Relaxed structures from a DFT study of Ta on Al's site in AlN (P63mc); neutral

They can include metastable forms, forms that only their symmetry keeps from distorting, and reference structures, such as a clean host or a free molecule. Many lattices were held, and may come from another functional.

A supercell with the defect (35 Al, 36 N and 1 Ta atoms, net moment 2 μB), relaxed in r2SCAN:
72
Lattice="9.3154 0 0 4.6577 8.0673 0 0 0 9.952" pbc="T T T"
Al 3.148 1.79 0.032
Al 6.166 1.79 0.032
Al 4.657 4.483 0.006
Al 7.743 4.522 0.032
Al 10.885 4.522 0.032
Al 6.234 7.136 0.032
Al 12.395 7.136 0.032
Al 9.315 7.172 -0.001
N 3.108 1.793 1.922
N 6.206 1.793 1.921
N 9.315 1.794 1.927
N 4.657 4.483 1.901
N 7.761 4.486 1.922
N 10.868 4.487 1.921
N 6.212 7.169 1.922
N 9.315 7.172 1.9
N 12.417 7.169 1.922
Al 1.54 0.904 2.498
Al 4.657 0.89 2.504
Al 7.773 0.904 2.498
Al 3.106 3.588 2.499
Al 6.207 3.588 2.499
Al 9.314 3.574 2.498
Al 4.657 6.273 2.5
Al 7.768 6.279 2.504
Al 10.861 6.279 2.504
N 1.548 0.9 4.413
N 4.657 0.892 4.393
N 7.766 0.9 4.413
N 3.11 3.59 4.391
N 6.204 3.59 4.391
N 9.315 3.582 4.413
N 4.657 6.269 4.391
N 7.767 6.279 4.393
N 10.862 6.279 4.393
Al 3.111 1.798 4.973
Al 6.203 1.798 4.973
Al 9.314 1.794 5.011
Al 4.657 4.483 4.992
Al 7.755 4.486 4.973
Al 10.874 4.486 4.973
Al 6.209 7.164 4.973
Al 9.315 7.172 4.991
Al 12.42 7.165 4.973
N 3.119 1.803 6.861
N 6.195 1.803 6.86
N 4.657 4.483 6.893
N 7.747 4.491 6.861
N 10.883 4.491 6.861
N 6.209 7.155 6.861
N 9.314 7.172 6.89
N 12.42 7.155 6.861
N 9.314 1.794 6.975
Al 1.606 0.866 7.438
Al 7.708 0.866 7.438
Al 9.315 3.649 7.438
Al 4.657 0.902 7.473
Al 3.101 3.585 7.471
Al 6.213 3.585 7.471
Al 4.657 6.279 7.471
Al 7.758 6.274 7.473
Al 10.871 6.274 7.473
N 1.736 0.791 9.318
N 7.578 0.791 9.318
N 9.314 3.799 9.318
N 4.657 0.899 9.367
N 3.097 3.582 9.377
N 6.216 3.583 9.377
N 4.657 6.284 9.377
N 7.761 6.275 9.367
N 10.868 6.275 9.367
Ta 9.314 1.794 9.664

A supercell with the defect (95 Al, 96 N and 1 Ta atoms, net moment 2 μB), relaxed in r2SCAN:
192
Lattice="12.4205 0 0 6.2102 10.7565 0 0 0 14.928" pbc="T T T"
Al 3.167 1.789 0.028
Al 6.21 1.795 0.017
Al 9.254 1.789 0.028
Al 4.661 4.484 0.011
Al 7.76 4.484 0.011
Al 10.841 4.538 0.028
Al 14 4.537 0.028
Al 6.21 7.168 0.011
Al 9.314 7.17 0.016
Al 12.42 7.175 0.008
Al 15.527 7.17 0.017
Al 7.798 9.809 0.028
Al 17.044 9.808 0.028
Al 10.871 9.858 0.007
Al 13.969 9.858 0.008
N 3.114 1.794 1.917
N 6.21 1.793 1.915
N 9.305 1.793 1.917
N 12.42 1.792 1.913
N 4.657 4.482 1.91
N 7.762 4.481 1.91
N 10.862 4.489 1.917
N 13.978 4.489 1.917
N 6.21 7.17 1.91
N 9.314 7.17 1.915
N 12.42 7.17 1.909
N 15.526 7.17 1.915
N 7.766 9.851 1.917
N 10.867 9.86 1.909
N 13.973 9.86 1.909
N 17.074 9.851 1.917
Al 1.546 0.9 2.485
Al 4.661 0.894 2.507
Al 7.76 0.894 2.507
Al 10.874 0.9 2.486
Al 3.105 3.586 2.505
Al 6.21 3.586 2.501
Al 9.315 3.586 2.505
Al 12.42 3.578 2.485
Al 4.658 6.274 2.501
Al 7.762 6.274 2.501
Al 10.869 6.278 2.507
Al 13.972 6.278 2.507
Al 6.21 8.964 2.505
Al 9.319 8.962 2.507
Al 12.42 8.964 2.497
Al 15.522 8.962 2.507
N 1.555 0.896 4.394
N 4.659 0.896 4.403
N 7.762 0.896 4.403
N 10.867 0.896 4.394
N 3.106 3.586 4.403
N 6.211 3.587 4.397
N 9.316 3.586 4.403
N 12.421 3.588 4.394
N 4.659 6.275 4.398
N 7.763 6.275 4.398
N 10.869 6.276 4.403
N 13.973 6.276 4.403
N 6.211 8.964 4.403
N 9.317 8.964 4.403
N 12.421 8.964 4.395
N 15.525 8.964 4.403
Al 3.102 1.791 4.987
Al 6.21 1.794 4.988
Al 9.318 1.791 4.987
Al 12.42 1.793 4.978
Al 4.658 4.482 4.987
Al 7.762 4.482 4.987
Al 10.871 4.481 4.987
Al 13.97 4.481 4.987
Al 6.21 7.17 4.987
Al 9.314 7.17 4.988
Al 12.42 7.173 4.988
Al 15.527 7.17 4.988
Al 7.763 9.864 4.987
Al 10.87 9.859 4.988
Al 13.971 9.859 4.988
Al 17.078 9.864 4.987
N 3.102 1.79 6.888
N 6.21 1.794 6.884
N 9.317 1.79 6.888
N 12.42 1.792 6.884
N 4.658 4.482 6.883
N 7.761 4.482 6.883
N 10.87 4.48 6.888
N 13.97 4.48 6.888
N 6.21 7.169 6.883
N 9.313 7.17 6.884
N 12.42 7.173 6.884
N 15.527 7.17 6.884
N 7.763 9.863 6.888
N 10.869 9.859 6.884
N 13.971 9.859 6.884
N 17.077 9.863 6.888
Al 1.548 0.899 7.48
Al 4.659 0.895 7.469
Al 7.762 0.895 7.469
Al 10.872 0.899 7.48
Al 3.107 3.586 7.468
Al 6.21 3.587 7.473
Al 9.314 3.586 7.468
Al 12.421 3.581 7.48
Al 4.659 6.274 7.473
Al 7.762 6.274 7.473
Al 10.868 6.276 7.469
Al 13.973 6.276 7.469
Al 6.21 8.962 7.468
Al 9.317 8.964 7.469
Al 12.42 8.964 7.475
Al 15.524 8.964 7.469
N 1.547 0.9 9.389
N 4.66 0.895 9.365
N 7.761 0.895 9.365
N 10.874 0.9 9.389
N 3.11 3.588 9.362
N 6.211 3.587 9.371
N 9.312 3.588 9.362
N 12.421 3.579 9.389
N 4.659 6.275 9.371
N 7.762 6.275 9.371
N 10.869 6.278 9.365
N 13.973 6.278 9.365
N 6.211 8.959 9.362
N 9.319 8.963 9.365
N 12.421 8.964 9.373
N 15.523 8.963 9.365
Al 3.114 1.798 9.949
Al 9.306 1.798 9.949
Al 10.859 4.487 9.949
Al 13.982 4.487 9.949
Al 7.763 9.85 9.949
Al 17.078 9.85 9.949
Al 6.21 1.793 9.956
Al 12.42 1.793 9.997
Al 4.659 4.483 9.961
Al 7.762 4.483 9.961
Al 6.21 7.17 9.961
Al 9.315 7.171 9.956
Al 12.42 7.171 9.959
Al 15.526 7.171 9.956
Al 10.868 9.86 9.959
Al 13.973 9.86 9.959
N 3.124 1.8 11.839
N 9.295 1.8 11.839
N 10.851 4.494 11.839
N 13.989 4.494 11.839
N 7.765 9.839 11.839
N 17.075 9.839 11.839
N 6.21 1.796 11.851
N 4.658 4.482 11.861
N 7.762 4.482 11.861
N 6.21 7.17 11.861
N 9.312 7.169 11.851
N 12.42 7.17 11.859
N 15.528 7.169 11.851
N 10.867 9.86 11.859
N 13.973 9.86 11.859
N 12.42 1.792 11.956
Al 1.611 0.863 12.421
Al 4.667 0.897 12.447
Al 7.754 0.897 12.447
Al 10.81 0.863 12.42
Al 3.104 3.585 12.447
Al 6.21 3.585 12.448
Al 9.316 3.585 12.447
Al 12.42 3.653 12.421
Al 4.657 6.275 12.448
Al 7.763 6.275 12.448
Al 10.863 6.282 12.447
Al 13.978 6.282 12.447
Al 6.21 8.965 12.447
Al 9.319 8.955 12.447
Al 15.522 8.955 12.447
Al 12.42 8.964 12.45
N 1.748 0.784 14.3
N 10.674 0.784 14.3
N 4.69 0.893 14.344
N 7.731 0.894 14.344
N 6.211 3.587 14.349
N 12.421 3.811 14.3
N 4.659 6.275 14.349
N 7.763 6.275 14.349
N 10.854 6.304 14.344
N 13.987 6.304 14.344
N 9.334 8.937 14.344
N 15.507 8.938 14.344
N 12.421 8.964 14.347
N 3.102 3.583 14.352
N 9.32 3.583 14.352
N 6.211 8.969 14.352
Ta 12.42 1.793 14.633

A supercell with the defect (35 Al, 36 N and 1 Ta atoms, net moment 2 μB), relaxed in HSE06 with r2SCAN's correction to the forces for the k-mesh:
72
Lattice="9.3133 0 0 4.6567 8.0656 0 0 0 9.9491" pbc="T T T"
Al 3.146 1.789 0.035
Al 6.168 1.789 0.034
Al 4.657 4.481 0.007
Al 7.744 4.519 0.035
Al 10.883 4.519 0.035
Al 6.233 7.136 0.035
Al 12.394 7.136 0.035
Al 9.314 7.17 0.001
N 3.105 1.789 1.924
N 6.203 1.789 1.924
N 9.311 1.79 1.926
N 4.654 4.479 1.901
N 7.758 4.482 1.924
N 10.864 4.482 1.924
N 6.209 7.164 1.924
N 9.311 7.167 1.901
N 12.413 7.165 1.924
Al 1.538 0.904 2.498
Al 4.656 0.888 2.504
Al 7.775 0.904 2.498
Al 3.106 3.586 2.5
Al 6.206 3.586 2.5
Al 9.313 3.569 2.498
Al 4.656 6.27 2.5
Al 7.768 6.277 2.505
Al 10.859 6.277 2.505
N 1.55 0.901 4.416
N 4.659 0.892 4.394
N 7.768 0.901 4.416
N 3.112 3.59 4.391
N 6.206 3.59 4.391
N 9.316 3.582 4.416
N 4.659 6.269 4.391
N 7.769 6.279 4.394
N 10.863 6.279 4.394
Al 3.111 1.797 4.972
Al 6.202 1.797 4.972
Al 9.313 1.793 5.014
Al 4.657 4.481 4.992
Al 7.754 4.485 4.972
Al 10.873 4.485 4.972
Al 6.209 7.162 4.972
Al 9.313 7.17 4.992
Al 12.418 7.162 4.972
N 3.118 1.8 6.86
N 6.191 1.8 6.86
N 4.654 4.479 6.893
N 7.742 4.487 6.86
N 10.879 4.487 6.86
N 6.206 7.149 6.86
N 12.416 7.149 6.86
N 9.311 7.167 6.891
N 9.311 1.79 6.987
Al 1.61 0.863 7.436
Al 7.703 0.863 7.436
Al 9.313 3.651 7.436
Al 4.656 0.901 7.473
Al 3.101 3.583 7.471
Al 6.212 3.583 7.47
Al 4.656 6.276 7.47
Al 7.757 6.271 7.473
Al 10.869 6.271 7.473
N 1.734 0.795 9.316
N 7.584 0.795 9.316
N 9.315 3.794 9.316
N 4.659 0.9 9.366
N 3.1 3.583 9.376
N 6.219 3.583 9.376
N 4.659 6.284 9.376
N 7.762 6.275 9.367
N 10.87 6.275 9.366
Ta 9.313 1.793 9.655

A supercell with the defect (35 Al, 36 N and 1 Ta atoms, net moment 2 μB), relaxed in PBEsol with r2SCAN's correction to the forces for the k-mesh:
72
Lattice="9.3391 0 0 4.6695 8.0879 0 0 0 9.9644" pbc="T T T"
Al 3.154 1.798 0.038
Al 6.185 1.797 0.038
Al 4.67 4.494 0.006
Al 7.763 4.53 0.038
Al 10.916 4.529 0.038
Al 6.248 7.154 0.038
Al 9.339 7.19 0.001
Al 12.431 7.154 0.038
N 3.114 1.795 1.93
N 6.219 1.794 1.93
N 9.336 1.795 1.888
N 4.667 4.491 1.905
N 7.778 4.494 1.93
N 10.894 4.495 1.93
N 6.226 7.184 1.93
N 9.336 7.187 1.905
N 12.447 7.183 1.93
Al 1.541 0.907 2.495
Al 4.669 0.89 2.509
Al 7.798 0.907 2.495
Al 3.116 3.596 2.506
Al 6.223 3.596 2.506
Al 9.339 3.577 2.495
Al 4.669 6.287 2.506
Al 7.789 6.295 2.509
Al 10.888 6.295 2.509
N 1.551 0.905 4.418
N 4.672 0.894 4.403
N 7.792 0.905 4.417
N 3.122 3.6 4.4
N 6.222 3.601 4.4
N 9.342 3.588 4.417
N 4.672 6.286 4.401
N 7.791 6.296 4.403
N 10.892 6.296 4.402
Al 3.119 1.802 4.978
Al 6.221 1.802 4.977
Al 9.339 1.798 5.025
Al 4.67 4.493 5.003
Al 7.776 4.496 4.978
Al 10.902 4.496 4.978
Al 6.225 7.183 4.978
Al 9.339 7.189 5.001
Al 12.453 7.182 4.978
N 3.125 1.804 6.871
N 6.208 1.804 6.871
N 4.667 4.491 6.907
N 7.765 4.499 6.871
N 10.908 4.499 6.871
N 6.223 7.169 6.871
N 9.336 7.187 6.904
N 12.449 7.169 6.871
N 9.336 1.794 6.995
Al 1.611 0.867 7.448
Al 7.727 0.866 7.447
Al 9.339 3.658 7.448
Al 4.669 0.903 7.483
Al 3.108 3.591 7.482
Al 6.23 3.592 7.482
Al 4.669 6.296 7.482
Al 7.778 6.288 7.484
Al 10.899 6.288 7.483
N 1.732 0.802 9.338
N 7.613 0.801 9.338
N 9.342 3.796 9.339
N 4.672 0.904 9.381
N 3.109 3.593 9.392
N 6.236 3.593 9.392
N 4.673 6.301 9.392
N 7.784 6.292 9.382
N 10.9 6.291 9.382
Ta 9.339 1.797 9.651
